Relaxed structures: GaAlN2

The amount of Ge in GaAlN2 was varied, by putting it in place of one Ga atom in cells of 32 and 16 atoms. In each cell the atoms and the lattice relaxed.

Ge substituting for Ga in GaAlN2 (P-4m2), 12.5% Ge, relaxed in PBEsol (Quantum ESPRESSO):
{"group": "I-42m", "cell": {"a": 8.889, "c": 8.879}, "sites": [["Al", "16j", 0.0016, 0.2507, 0.2507], ["Ga", "2b", 0, 0, 0.5], ["Ga", "4c", 0, 0.5, 0], ["Ga", "8i", 0.2489, 0.2489, 0.5017], ["Ge", "2a", 0, 0, 0], ["N", "8i", 0.1214, 0.1214, 0.8734], ["N", "8i", 0.1255, 0.1255, 0.3697], ["N", "16j", 0.1249, 0.3744, 0.6309]]}

Ge substituting for Ga in GaAlN2 (P-4m2), 25% Ge, relaxed in PBEsol (Quantum ESPRESSO):
{"group": "I-4m2", "cell": {"a": 6.309, "c": 8.868}, "sites": [["Al", "8h", 0.2481, 0.2519, 0.75], ["Ga", "2b", 0, 0, 0.5], ["Ga", "4f", 0, 0.5, 0.5024], ["Ge", "2a", 0, 0, 0], ["N", "8i", 0, 0.2468, 0.1284], ["N", "8i", 0, 0.2498, 0.6302]]}
